Relaxed structures from a DFT study of Re on Hf's site in HfO2 (P21/c)

They can include metastable forms and reference structures, such as a clean host or a free molecule. Learned potentials proposed many of the starting structures, and made any amorphous part.

A periodic cell (Hf47O96Re, charge +3), relaxed in r2SCAN:
144
Lattice="-4.249 10.3634 -5.2171 -4.249 -10.3634 -5.2171 -6.8419 0 10.4537" pbc="T T T"
Re -7.614 0.249 -8.915
O -9.065 1.254 -8.067
O -8.632 -1.247 -7.718
O -6.945 0.815 -7.102
O -6.868 -4.306 -7.007
Hf -10.302 -0.244 -6.699
Hf -8.032 -2.8 -6.27
Hf -8.048 2.43 -6.249
O -6.323 -1.701 -6.03
O -6.321 3.448 -6.015
O -9.605 1.266 -5.372
O -4.433 -9.14 -5.285
O -4.499 -3.93 -5.328
O -4.517 1.256 -5.328
O -4.478 6.493 -5.318
O -9.136 -1.261 -5.092
O -7.296 -3.453 -4.407
O -7.279 1.699 -4.431
O -7.297 6.91 -4.386
Hf -5.628 -7.507 -4.155
Hf -10.701 -2.377 -4.1
Hf -5.578 -2.382 -4.113
Hf -5.583 2.826 -4.107
Hf -5.62 7.975 -4.091
Hf -8.494 -4.955 -3.682
Hf -3.36 -4.97 -3.682
Hf -8.465 0.207 -3.685
Hf -3.376 0.225 -3.686
Hf -8.489 5.398 -3.661
Hf -3.369 5.411 -3.669
O -6.768 -6.033 -3.409
O -11.89 -0.875 -3.376
O -6.748 -0.875 -3.4
O -6.765 4.317 -3.397
O -4.919 -3.853 -2.71
O -10.05 -3.845 -2.694
O -10.038 1.327 -2.725
O -4.928 1.349 -2.71
O -4.931 6.561 -2.687
O -4.487 -6.561 -2.484
O -9.559 -1.331 -2.48
O -4.431 -1.335 -2.474
O -9.568 3.846 -2.468
O -4.449 3.872 -2.478
O -7.733 -4.3 -1.795
O -2.611 -4.314 -1.791
O -12.857 0.891 -1.76
O -7.725 0.873 -1.801
O -2.619 0.888 -1.805
O -7.741 6.062 -1.783
Hf -6.032 -5.387 -1.506
Hf -11.126 -0.203 -1.513
Hf -6.011 -0.217 -1.507
Hf -6.029 4.974 -1.495
Hf -8.891 -2.793 -1.074
Hf -3.789 -2.806 -1.066
Hf -8.895 2.368 -1.079
Hf -3.82 2.385 -1.077
Hf -8.93 7.553 -1.062
O -7.201 -6.885 -0.776
O -12.31 -1.699 -0.758
O -7.184 -1.713 -0.78
O -2.003 -1.725 -0.767
O -7.195 3.465 -0.784
O -2.066 3.456 -0.807
O -7.208 8.65 -0.771
O -10.497 -3.897 -0.085
O -5.347 -3.925 -0.099
O -10.496 1.269 -0.092
O -5.36 1.257 -0.097
O -10.484 6.433 -0.093
O -5.366 6.44 -0.088
O -9.998 -6.42 0.127
O -4.871 -6.444 0.133
O -4.864 -1.259 0.138
O -9.991 -1.248 0.132
O -9.998 3.926 0.148
O -4.878 3.922 0.131
O -8.168 -8.657 0.821
O -8.162 -3.469 0.816
O -8.175 1.718 0.821
O -3.032 1.704 0.802
O -8.17 6.908 0.828
O -13.284 -3.416 0.853
O -13.364 1.595 0.917
Hf -6.459 -7.562 1.101
Hf -11.521 -2.432 1.062
Hf -6.448 -2.371 1.109
Hf -11.488 2.84 1.133
Hf -6.45 2.805 1.104
Hf -9.322 -4.967 1.542
Hf -9.337 0.219 1.535
Hf -4.235 0.22 1.543
Hf -9.325 5.408 1.536
O -7.646 -0.882 1.835
O -12.934 -0.784 1.783
O -7.621 4.312 1.829
O -7.638 -6.082 1.853
O -2.51 -0.882 1.85
O -12.761 4.252 1.856
O -10.896 -3.859 2.509
O -5.813 -3.853 2.518
O -10.964 1.322 2.509
O -5.797 1.33 2.516
O -10.906 6.498 2.513
O -10.429 -6.52 2.733
O -10.558 -1.335 2.714
O -10.418 3.841 2.741
O -5.308 3.846 2.738
O -5.322 -1.329 2.754
O -10.445 9.025 2.811
O -8.606 -4.327 3.443
O -8.636 0.857 3.434
O -3.454 0.904 3.412
O -8.588 6.057 3.44
Hf -11.997 -5.379 3.705
Hf -6.892 -5.408 3.723
Hf -6.895 -0.217 3.722
Hf -11.987 4.979 3.724
Hf -6.862 4.956 3.706
Hf -11.968 -0.205 3.77
Hf -9.795 -7.947 4.093
Hf -9.731 7.525 4.139
Hf -9.776 -2.82 4.157
Hf -9.769 2.381 4.164
Hf -4.664 2.378 4.152
O -8.076 -1.724 4.437
O -8.061 3.462 4.425
O -8.084 -6.933 4.499
O -6.238 1.261 5.126
O -10.849 -6.456 5.355
O -10.855 -1.251 5.355
O -5.766 -1.258 5.379
O -10.871 3.951 5.359
O -10.777 9.267 5.52
O -9.031 -3.481 6.042
O -9.047 1.733 6.045
Hf -7.321 -2.386 6.328
Hf -7.325 2.817 6.305
Hf -5.095 0.216 6.77
O -8.496 -0.868 7.043
O -8.488 4.335 7.033
O -6.68 1.347 7.741
Hf -7.782 -0.198 8.889

A periodic cell (Hf47O96Re, charge +1, atomic moments summing to 1.9 μB), relaxed in r2SCAN:
144
Lattice="-4.249 10.3634 -5.2171 -4.249 -10.3634 -5.2171 -6.8419 0 10.4537" pbc="T T T"
Re -7.627 0.224 -8.881
O -9.142 1.312 -7.965
O -8.638 -1.278 -7.738
O -6.885 0.877 -7.113
O -6.859 -4.309 -7.011
Hf -10.271 -0.218 -6.729
Hf -8.023 -2.801 -6.292
Hf -8.046 2.404 -6.289
O -6.319 -1.694 -6.03
O -6.318 3.451 -6.026
O -4.494 -3.927 -5.333
O -9.605 1.267 -5.345
O -4.507 1.252 -5.342
O -4.488 6.457 -5.331
O -4.451 -9.164 -5.242
O -9.124 -1.254 -5.109
O -7.29 -3.453 -4.415
O -7.277 1.7 -4.443
O -7.286 6.91 -4.401
Hf -5.59 -7.535 -4.124
Hf -10.694 -2.374 -4.122
Hf -5.571 -2.37 -4.127
Hf -5.574 2.812 -4.126
Hf -5.573 8.001 -4.125
Hf -8.476 -4.958 -3.687
Hf -3.356 -4.964 -3.69
Hf -8.467 0.214 -3.692
Hf -3.355 0.218 -3.687
Hf -8.469 5.404 -3.679
Hf -3.36 5.406 -3.683
O -6.754 -6.04 -3.41
O -11.868 -0.867 -3.403
O -6.747 -0.869 -3.409
O -6.75 4.313 -3.407
O -10.042 -3.843 -2.712
O -4.923 -3.844 -2.719
O -10.034 1.333 -2.722
O -4.917 1.342 -2.719
O -4.922 6.552 -2.708
O -4.457 -6.524 -2.482
O -9.553 -1.33 -2.487
O -4.434 -1.334 -2.485
O -9.559 3.85 -2.478
O -4.441 3.857 -2.483
O -7.731 -4.304 -1.796
O -2.615 -4.314 -1.799
O -12.839 0.873 -1.787
O -7.723 0.877 -1.806
O -2.602 0.87 -1.792
O -7.729 6.055 -1.792
Hf -6.018 -5.387 -1.512
Hf -11.121 -0.211 -1.513
Hf -6.008 -0.214 -1.516
Hf -6.012 4.971 -1.511
Hf -8.902 -2.799 -1.072
Hf -3.784 -2.807 -1.074
Hf -8.899 2.377 -1.075
Hf -3.79 2.376 -1.077
Hf -8.908 7.558 -1.073
O -7.186 -6.897 -0.793
O -12.292 -1.727 -0.794
O -7.184 -1.716 -0.792
O -2.039 -1.73 -0.796
O -2.052 3.443 -0.801
O -7.184 3.465 -0.792
O -7.184 8.643 -0.797
O -10.483 -3.911 -0.095
O -5.352 -3.922 -0.105
O -10.472 1.261 -0.103
O -5.354 1.259 -0.107
O -10.474 6.436 -0.102
O -5.352 6.443 -0.107
O -9.992 -6.433 0.135
O -4.869 -6.439 0.125
O -9.991 -1.253 0.132
O -4.867 -1.255 0.127
O -9.998 3.919 0.138
O -4.87 3.927 0.126
O -8.165 -8.642 0.821
O -13.271 -3.459 0.825
O -8.162 -3.46 0.818
O -13.294 1.675 0.844
O -8.159 1.722 0.816
O -3.04 1.722 0.816
O -8.163 6.905 0.818
Hf -6.448 -7.555 1.098
Hf -11.566 -2.382 1.083
Hf -6.443 -2.372 1.099
Hf -11.553 2.801 1.117
Hf -6.441 2.81 1.098
Hf -9.334 -4.963 1.541
Hf -9.333 0.222 1.533
Hf -4.224 0.219 1.536
Hf -9.333 5.396 1.535
O -7.621 -6.056 1.826
O -7.626 -0.871 1.821
O -2.501 -0.872 1.823
O -12.823 -0.835 1.787
O -12.737 4.3 1.827
O -7.617 4.313 1.82
O -10.905 -3.844 2.505
O -5.794 -3.848 2.508
O -10.916 1.329 2.51
O -5.789 1.335 2.511
O -10.904 6.511 2.509
O -10.416 -6.522 2.75
O -10.487 -1.326 2.728
O -5.31 -1.328 2.739
O -10.422 3.841 2.741
O -5.306 3.852 2.739
O -10.425 9.024 2.755
O -8.601 -4.319 3.438
O -8.605 0.865 3.432
O -3.47 0.881 3.424
O -8.595 6.049 3.43
Hf -11.982 -5.398 3.712
Hf -6.881 -5.403 3.714
Hf -11.974 -0.205 3.716
Hf -6.88 -0.215 3.714
Hf -11.986 4.97 3.713
Hf -6.874 4.967 3.709
Hf -9.774 -2.81 4.149
Hf -9.755 7.551 4.146
Hf -9.762 -7.997 4.156
Hf -9.764 2.378 4.154
Hf -4.657 2.38 4.151
O -8.062 -6.922 4.45
O -8.06 -1.723 4.427
O -8.05 3.46 4.433
O -6.228 1.259 5.129
O -10.85 -1.247 5.348
O -10.852 -6.45 5.361
O -5.745 -1.256 5.354
O -10.856 3.935 5.357
O -10.804 9.152 5.389
O -9.03 -3.462 6.04
O -9.033 1.727 6.046
Hf -7.31 -2.38 6.318
Hf -7.311 2.811 6.327
Hf -5.088 0.216 6.763
O -8.481 -0.871 7.048
O -8.484 4.319 7.042
O -6.668 1.337 7.762
Hf -7.738 -0.225 8.927

A periodic cell (Hf47O96Re, charge -1, atomic moments summing to 1.9 μB), relaxed in r2SCAN:
144
Lattice="-4.249 10.3634 -5.2171 -4.249 -10.3634 -5.2171 -6.8419 0 10.4537" pbc="T T T"
Re -7.559 0.15 -8.725
O -8.675 -1.371 -7.685
O -6.856 -4.304 -7.027
O -6.847 0.884 -6.975
Hf -10.244 -0.205 -6.748
Hf -8.03 -2.817 -6.295
Hf -8.054 2.386 -6.314
O -6.316 -1.714 -6.015
O -6.319 3.469 -6.026
O -4.619 -8.973 -5.479
O -4.491 -3.914 -5.337
O -9.607 1.262 -5.314
O -4.488 1.261 -5.338
O -4.488 6.457 -5.338
O -9.117 -1.252 -5.092
O -7.286 -3.458 -4.399
O -7.3 1.731 -4.41
O -7.282 6.916 -4.41
Hf -5.543 -7.592 -4.145
Hf -10.686 -2.373 -4.13
Hf -5.572 -2.368 -4.13
Hf -5.582 2.812 -4.138
Hf -5.55 8.035 -4.138
Hf -8.455 -4.971 -3.687
Hf -3.356 -4.96 -3.696
Hf -8.471 0.223 -3.687
Hf -3.354 0.225 -3.694
Hf -8.462 5.413 -3.695
Hf -3.352 5.41 -3.698
O -6.744 -6.052 -3.412
O -11.853 -0.87 -3.41
O -6.75 -0.862 -3.412
O -6.752 4.319 -3.416
O -5.011 -9.022 -2.682
O -10.033 -3.847 -2.719
O -4.921 -3.841 -2.724
O -10.037 1.341 -2.713
O -4.937 1.34 -2.732
O -4.922 6.518 -2.727
O -4.427 -6.506 -2.495
O -9.55 -1.334 -2.484
O -4.44 -1.329 -2.492
O -9.549 3.849 -2.485
O -4.444 3.854 -2.497
O -7.722 -4.315 -1.796
O -2.608 -4.304 -1.801
O -12.834 0.861 -1.81
O -7.729 0.87 -1.794
O -2.638 0.874 -1.815
O -7.725 6.051 -1.8
Hf -6.005 -5.398 -1.53
Hf -11.124 -0.217 -1.51
Hf -6.009 -0.211 -1.522
Hf -6.006 4.97 -1.526
Hf -8.898 -2.808 -1.079
Hf -3.775 -2.799 -1.077
Hf -8.904 2.378 -1.073
Hf -3.787 2.384 -1.083
Hf -8.898 7.555 -1.074
O -7.179 -6.901 -0.801
O -12.278 -1.732 -0.799
O -7.178 -1.725 -0.804
O -2.072 -1.699 -0.803
O -7.185 3.465 -0.803
O -2.106 3.504 -0.801
O -7.184 8.637 -0.798
O -10.457 -3.937 -0.112
O -5.349 -3.92 -0.114
O -10.458 1.251 -0.107
O -5.364 1.261 -0.118
O -10.469 6.436 -0.104
O -5.35 6.436 -0.114
O -9.982 -6.439 0.125
O -4.87 -6.43 0.116
O -9.964 -1.258 0.124
O -4.872 -1.25 0.119
O -9.99 3.921 0.128
O -4.879 3.932 0.121
O -8.152 -8.635 0.807
O -8.155 -3.463 0.816
O -13.274 -3.449 0.821
O -13.283 1.682 0.81
O -8.156 1.724 0.815
O -3.059 1.728 0.806
O -8.158 6.899 0.816
Hf -6.435 -7.552 1.091
Hf -11.538 -2.377 1.097
Hf -6.438 -2.373 1.089
Hf -11.602 2.778 1.093
Hf -6.441 2.812 1.087
Hf -9.332 -4.972 1.538
Hf -9.332 0.217 1.532
Hf -4.217 0.223 1.528
Hf -9.344 5.395 1.538
O -7.612 -6.053 1.817
O -12.649 -0.887 1.83
O -7.608 -0.864 1.805
O -2.508 -0.868 1.814
O -12.73 4.321 1.823
O -7.619 4.315 1.81
O -10.89 -3.852 2.509
O -5.787 -3.846 2.497
O -10.895 1.329 2.515
O -5.791 1.339 2.49
O -10.903 6.525 2.505
O -10.424 -6.523 2.737
O -5.305 -1.338 2.731
O -10.422 3.848 2.745
O -5.304 3.848 2.728
O -10.412 9.035 2.73
O -10.374 -1.341 2.75
O -8.585 -4.32 3.431
O -8.586 0.872 3.426
O -3.496 0.856 3.43
O -8.595 6.054 3.43
Hf -11.985 -5.403 3.714
Hf -6.87 -5.41 3.713
Hf -11.952 -0.233 3.71
Hf -6.869 -0.216 3.697
Hf -11.982 4.972 3.71
Hf -6.875 4.97 3.699
Hf -9.754 -2.814 4.148
Hf -9.763 2.38 4.143
Hf -4.649 2.374 4.134
Hf -9.78 -8.024 4.162
Hf -9.767 7.583 4.154
O -8.053 -6.907 4.432
O -8.038 -1.723 4.422
O -8.043 3.461 4.418
O -6.214 1.256 5.094
O -10.841 -1.255 5.348
O -5.733 -1.257 5.339
O -10.851 3.935 5.35
O -10.849 9.169 5.339
O -10.844 -6.414 5.351
O -9.019 -3.454 6.041
O -9.022 1.73 6.036
Hf -7.303 -2.362 6.321
Hf -7.298 2.808 6.311
Hf -5.072 0.217 6.739
O -8.48 -0.86 7.029
O -8.477 4.315 7.031
O -6.634 1.322 7.679
Hf -7.728 -0.18 8.937

A periodic cell (Hf47O96Re, charge -3), relaxed in r2SCAN:
144
Lattice="-4.249 10.3634 -5.2171 -4.249 -10.3634 -5.2171 -6.8419 0 10.4537" pbc="T T T"
Re -7.41 0.456 -8.321
O -8.646 -1.335 -7.697
O -6.882 -4.362 -7.02
Hf -10.201 -0.21 -6.731
Hf -8.015 -2.812 -6.317
Hf -8.036 2.366 -6.283
O -7.275 0.509 -6.231
O -6.217 -1.877 -6.105
O -6.284 3.397 -6.041
O -4.601 -9.016 -5.462
O -4.486 -3.957 -5.331
O -9.677 1.264 -5.256
O -4.518 1.259 -5.331
O -4.499 6.408 -5.335
O -9.134 -1.284 -5.091
O -7.298 -3.458 -4.405
O -7.293 6.932 -4.404
Hf -5.557 -2.374 -4.154
O -7.393 1.918 -4.202
Hf -5.521 8.057 -4.153
Hf -5.499 -7.619 -4.13
Hf -10.685 -2.378 -4.134
Hf -5.582 2.8 -4.11
Hf -8.448 -4.982 -3.695
Hf -3.359 -4.974 -3.698
Hf -8.443 0.245 -3.742
Hf -3.369 0.195 -3.705
Hf -8.454 5.42 -3.7
Hf -3.359 5.404 -3.703
O -6.728 -0.841 -3.462
O -6.747 -6.076 -3.417
O -11.849 -0.866 -3.426
O -6.704 4.396 -3.444
O -10.038 -3.861 -2.725
O -4.921 -3.837 -2.731
O -10.044 1.334 -2.696
O -4.938 1.328 -2.721
O -4.914 6.538 -2.728
O -5.086 -8.983 -2.606
O -4.429 -6.48 -2.511
O -9.546 -1.342 -2.499
O -4.459 -1.333 -2.471
O -9.556 3.85 -2.484
O -4.445 3.837 -2.489
O -7.727 -4.324 -1.806
O -2.615 -4.323 -1.787
O -12.835 0.845 -1.81
O -7.753 0.82 -1.776
O -2.631 0.861 -1.816
O -7.733 6.041 -1.79
Hf -6.001 -5.415 -1.541
Hf -11.115 -0.226 -1.518
Hf -6.017 -0.219 -1.522
Hf -6.002 4.972 -1.53
Hf -8.911 -2.818 -1.089
Hf -3.786 -2.804 -1.075
Hf -8.91 2.356 -1.081
Hf -3.77 2.362 -1.076
Hf -8.896 7.554 -1.074
O -7.191 -6.901 -0.797
O -12.261 -1.772 -0.847
O -7.177 -1.748 -0.821
O -2.134 -1.676 -0.798
O -7.18 3.447 -0.827
O -2.09 3.477 -0.798
O -7.188 8.632 -0.8
O -10.468 -3.939 -0.11
O -5.362 -3.919 -0.118
O -10.466 1.241 -0.103
O -5.36 1.251 -0.118
O -10.472 6.428 -0.107
O -5.352 6.423 -0.12
O -9.995 -6.443 0.128
O -4.893 -6.409 0.112
O -9.96 -1.268 0.108
O -4.889 -1.252 0.132
O -9.998 3.911 0.132
O -4.882 3.918 0.121
O -8.173 -8.621 0.823
O -8.162 -3.47 0.808
O -13.285 -3.439 0.835
O -13.286 1.718 0.795
O -8.16 1.712 0.811
O -3.046 1.715 0.812
O -8.165 6.891 0.819
Hf -6.433 -7.558 1.1
Hf -6.444 -2.38 1.086
Hf -11.562 -2.333 1.102
Hf -11.609 2.779 1.104
Hf -6.446 2.796 1.08
Hf -9.348 -4.963 1.545
Hf -4.2 0.212 1.538
Hf -9.35 5.385 1.542
Hf -9.365 0.2 1.551
O -12.618 -0.761 1.676
O -7.627 -6.047 1.819
O -7.616 -0.872 1.799
O -2.491 -0.871 1.826
O -12.719 4.33 1.816
O -7.62 4.303 1.8
O -10.915 -3.849 2.506
O -5.788 -3.848 2.495
O -5.787 1.328 2.484
O -10.88 1.352 2.514
O -10.911 6.519 2.509
O -10.43 -6.535 2.736
O -10.391 -1.334 2.741
O -5.309 -1.346 2.726
O -5.313 3.836 2.731
O -10.393 9.027 2.687
O -10.422 3.849 2.755
O -8.602 -4.306 3.43
O -3.502 0.836 3.444
O -8.576 0.869 3.421
O -8.607 6.023 3.431
Hf -12.22 -0.136 3.594
Hf -11.988 -5.421 3.714
Hf -6.892 -5.411 3.709
Hf -6.873 -0.226 3.69
Hf -11.984 4.952 3.719
Hf -6.888 4.958 3.702
Hf -9.805 -2.776 4.147
Hf -4.643 2.364 4.135
Hf -9.786 -8.047 4.163
Hf -9.79 2.347 4.151
Hf -9.786 7.59 4.153
O -8.055 -6.92 4.418
O -8.045 -1.727 4.416
O -8.052 3.442 4.418
O -6.216 1.249 5.089
O -10.904 9.034 5.216
O -10.831 -6.441 5.344
O -5.735 -1.262 5.322
O -10.803 -1.311 5.422
O -10.838 3.919 5.358
O -9.016 -3.466 6.041
O -9.022 1.7 6.03
Hf -7.314 -2.373 6.309
Hf -7.307 2.797 6.308
Hf -5.077 0.208 6.733
O -8.477 -0.876 7.038
O -8.482 4.302 7.023
O -6.637 1.312 7.678
Hf -7.714 -0.215 8.942

A periodic cell (Hf47O96Re, charge -2, atomic moments summing to 1 μB), relaxed in r2SCAN:
144
Lattice="-4.249 10.3634 -5.2171 -4.249 -10.3634 -5.2171 -6.8419 0 10.4537" pbc="T T T"
Re -7.466 0.189 -8.489
O -8.683 -1.392 -7.687
O -6.476 1.475 -7.162
O -6.841 -4.286 -7.035
Hf -10.214 -0.201 -6.739
Hf -8.035 -2.83 -6.283
Hf -8.025 2.376 -6.335
O -6.35 -1.684 -5.996
O -6.401 3.657 -5.886
O -4.654 -8.939 -5.517
O -4.499 -3.906 -5.339
O -9.616 1.267 -5.312
O -4.469 1.276 -5.333
O -4.485 6.455 -5.324
O -9.119 -1.255 -5.086
O -7.255 1.66 -4.485
O -7.28 -3.478 -4.408
O -7.27 6.887 -4.416
Hf -5.542 -7.581 -4.158
Hf -10.689 -2.373 -4.124
Hf -5.567 -2.351 -4.135
Hf -5.574 2.823 -4.144
Hf -5.537 8.04 -4.137
Hf -8.454 -4.976 -3.679
Hf -3.361 -4.942 -3.695
Hf -8.467 0.223 -3.696
Hf -3.365 0.221 -3.712
Hf -8.456 5.406 -3.682
Hf -3.35 5.412 -3.692
O -6.757 -6.072 -3.391
O -11.852 -0.869 -3.409
O -6.768 -0.883 -3.389
O -6.793 4.258 -3.336
O -4.986 -9.003 -2.73
O -10.032 -3.851 -2.714
O -4.927 -3.836 -2.724
O -10.032 1.334 -2.716
O -4.942 1.335 -2.73
O -4.927 6.505 -2.719
O -4.426 -6.489 -2.493
O -9.547 -1.337 -2.485
O -4.449 -1.324 -2.482
O -9.566 3.847 -2.457
O -4.448 3.85 -2.487
O -7.714 -4.309 -1.797
O -2.59 -4.238 -1.836
O -12.826 0.863 -1.807
O -7.72 0.897 -1.814
O -2.639 0.88 -1.824
O -7.717 6.065 -1.793
Hf -5.996 -5.406 -1.523
Hf -11.121 -0.224 -1.509
Hf -6.009 -0.207 -1.519
Hf -6.013 4.956 -1.509
Hf -8.891 -2.811 -1.08
Hf -3.778 -2.793 -1.071
Hf -8.92 2.374 -1.053
Hf -3.787 2.375 -1.084
Hf -8.892 7.553 -1.065
O -7.189 -6.886 -0.782
O -12.257 -1.759 -0.83
O -7.182 -1.715 -0.79
O -2.096 -1.673 -0.778
O -7.208 3.478 -0.761
O -2.13 3.532 -0.791
O -7.177 8.649 -0.789
O -10.45 -3.942 -0.108
O -5.349 -3.917 -0.113
O -10.471 1.239 -0.108
O -5.365 1.264 -0.115
O -10.466 6.43 -0.096
O -5.353 6.436 -0.102
O -9.981 -6.443 0.138
O -4.884 -6.427 0.138
O -9.954 -1.272 0.116
O -4.874 -1.246 0.135
O -4.89 3.928 0.131
O -10.012 3.908 0.162
O -8.148 -8.641 0.811
O -13.255 -3.463 0.82
O -8.147 -3.475 0.817
O -13.33 1.672 0.819
O -8.144 1.699 0.81
O -3.056 1.725 0.8
O -8.155 6.889 0.823
Hf -6.43 -7.553 1.099
Hf -11.509 -2.401 1.083
Hf -6.43 -2.38 1.1
Hf -11.643 2.767 1.144
Hf -6.447 2.807 1.1
Hf -9.328 0.198 1.539
Hf -4.203 0.223 1.536
Hf -9.324 -4.977 1.554
Hf -9.358 5.392 1.555
O -12.63 -0.898 1.721
O -7.624 -6.069 1.845
O -7.596 -0.882 1.822
O -2.502 -0.874 1.832
O -7.635 4.301 1.832
O -12.751 4.318 1.857
O -10.891 -3.857 2.51
O -5.782 -3.855 2.505
O -10.821 1.33 2.479
O -5.772 1.331 2.495
O -10.9 6.539 2.514
O -10.427 -6.529 2.748
O -10.381 -1.331 2.735
O -5.291 -1.343 2.744
O -5.313 3.846 2.742
O -10.413 9.046 2.748
O -10.45 3.849 2.773
O -8.589 -4.307 3.438
O -8.551 0.878 3.423
O -3.466 0.871 3.428
O -8.604 6.05 3.439
Hf -12.124 -0.164 3.59
Hf -11.979 -5.405 3.721
Hf -6.891 -5.42 3.741
Hf -6.861 -0.222 3.706
Hf -11.998 4.985 3.736
Hf -6.889 4.964 3.708
Hf -9.78 -2.777 4.147
Hf -9.765 2.351 4.144
Hf -4.641 2.371 4.141
Hf -9.791 -8.048 4.174
Hf -9.771 7.602 4.171
O -8.04 -1.715 4.433
O -8.047 3.461 4.435
O -8.074 -6.91 4.472
O -6.201 1.254 5.096
O -10.853 -6.402 5.352
O -10.853 -1.263 5.362
O -5.733 -1.262 5.354
O -10.84 3.932 5.368
O -10.865 9.144 5.365
O -9.016 -3.458 6.026
O -8.998 1.705 6.031
Hf -7.314 -2.359 6.333
Hf -7.299 2.807 6.321
Hf -5.074 0.218 6.744
O -8.483 4.304 7.046
O -8.487 -0.872 7.051
O -6.626 1.316 7.675
Hf -7.728 -0.18 8.963

A periodic cell (Hf47O96Re, atomic moments summing to 2.9 μB), relaxed in r2SCAN:
144
Lattice="-4.249 10.3634 -5.2171 -4.249 -10.3634 -5.2171 -6.8419 0 10.4537" pbc="T T T"
Re -7.528 0.125 -8.723
O -8.643 -1.33 -7.702
O -6.858 -4.297 -7.023
O -6.822 0.887 -7
Hf -10.266 -0.211 -6.736
Hf -8.024 -2.814 -6.283
Hf -8.045 2.398 -6.298
O -6.312 -1.705 -6.016
O -6.323 3.466 -6.02
O -4.623 -8.971 -5.481
O -4.494 -3.913 -5.333
O -9.605 1.266 -5.342
O -4.492 1.26 -5.332
O -4.488 6.465 -5.335
O -9.124 -1.251 -5.101
O -7.288 -3.456 -4.404
O -7.297 1.724 -4.416
O -7.287 6.914 -4.406
Hf -5.559 -7.578 -4.156
Hf -10.689 -2.377 -4.126
Hf -5.571 -2.37 -4.124
Hf -5.583 2.817 -4.128
Hf -5.566 8.017 -4.141
Hf -8.463 -4.972 -3.686
Hf -3.361 -4.964 -3.692
Hf -8.47 0.218 -3.689
Hf -3.355 0.227 -3.686
Hf -8.471 5.409 -3.687
Hf -3.357 5.414 -3.69
O -6.751 -6.05 -3.41
O -11.859 -0.874 -3.406
O -6.752 -0.865 -3.411
O -6.757 4.319 -3.41
O -4.899 -9.061 -2.751
O -10.038 -3.848 -2.715
O -4.923 -3.844 -2.721
O -10.039 1.335 -2.72
O -4.941 1.345 -2.726
O -4.926 6.54 -2.716
O -4.444 -6.525 -2.488
O -9.552 -1.335 -2.485
O -4.442 -1.332 -2.487
O -9.557 3.847 -2.477
O -4.449 3.862 -2.492
O -7.727 -4.313 -1.795
O -2.613 -4.31 -1.798
O -12.843 0.862 -1.799
O -7.734 0.869 -1.796
O -2.641 0.875 -1.811
O -7.731 6.055 -1.797
Hf -6.012 -5.398 -1.526
Hf -11.128 -0.216 -1.512
Hf -6.012 -0.211 -1.518
Hf -6.015 4.972 -1.518
Hf -8.897 -2.805 -1.078
Hf -3.78 -2.802 -1.076
Hf -8.908 2.374 -1.072
Hf -3.798 2.387 -1.08
Hf -8.909 7.553 -1.072
O -7.185 -6.898 -0.794
O -12.284 -1.731 -0.791
O -7.18 -1.724 -0.799
O -2.059 -1.711 -0.799
O -7.192 3.465 -0.798
O -2.112 3.507 -0.798
O -7.184 8.642 -0.8
O -10.469 -3.927 -0.105
O -5.352 -3.923 -0.109
O -10.476 1.25 -0.101
O -5.367 1.259 -0.112
O -10.473 6.43 -0.1
O -5.35 6.439 -0.11
O -9.986 -6.437 0.125
O -4.871 -6.437 0.121
O -9.975 -1.26 0.129
O -4.871 -1.252 0.124
O -10.007 3.909 0.14
O -4.887 3.93 0.124
O -8.154 -8.644 0.807
O -8.16 -3.466 0.818
O -13.273 -3.443 0.827
O -13.333 1.651 0.849
O -8.162 1.72 0.815
O -3.058 1.725 0.807
O -8.161 6.898 0.816
Hf -6.443 -7.555 1.093
Hf -11.531 -2.399 1.089
Hf -6.44 -2.377 1.096
Hf -11.598 2.778 1.11
Hf -6.447 2.809 1.091
Hf -9.331 -4.977 1.541
Hf -9.331 0.216 1.534
Hf -4.222 0.221 1.528
Hf -9.345 5.394 1.537
O -7.621 -6.065 1.83
O -12.678 -0.883 1.831
O -7.614 -0.867 1.81
O -2.498 -0.87 1.823
O -12.742 4.302 1.831
O -7.624 4.313 1.815
O -10.893 -3.856 2.507
O -5.796 -3.851 2.506
O -10.907 1.32 2.515
O -5.786 1.335 2.495
O -10.906 6.517 2.509
O -10.429 -6.528 2.741
O -10.405 -1.343 2.747
O -5.305 -1.336 2.735
O -10.431 3.84 2.742
O -5.309 3.849 2.731
O -10.418 9.031 2.747
O -8.593 -4.33 3.437
O -8.595 0.868 3.429
O -3.474 0.874 3.421
O -8.6 6.055 3.43
Hf -11.989 -5.398 3.715
Hf -6.882 -5.42 3.725
Hf -11.926 -0.231 3.743
Hf -6.873 -0.218 3.703
Hf -11.986 4.973 3.713
Hf -6.878 4.97 3.7
Hf -9.763 2.381 4.148
Hf -4.654 2.378 4.138
Hf -9.8 -8.024 4.151
Hf -9.755 -2.821 4.152
Hf -9.762 7.575 4.151
O -8.044 -1.727 4.426
O -8.048 3.462 4.419
O -8.071 -6.922 4.46
O -6.216 1.257 5.096
O -5.74 -1.261 5.348
O -10.851 -6.415 5.35
O -10.839 -1.254 5.354
O -10.856 3.941 5.354
O -10.844 9.199 5.381
O -9.023 -3.463 6.044
O -9.027 1.733 6.039
Hf -7.311 -2.366 6.328
Hf -7.304 2.81 6.311
Hf -5.077 0.213 6.743
O -8.484 -0.859 7.034
O -8.483 4.32 7.033
O -6.639 1.322 7.681
Hf -7.736 -0.177 8.937
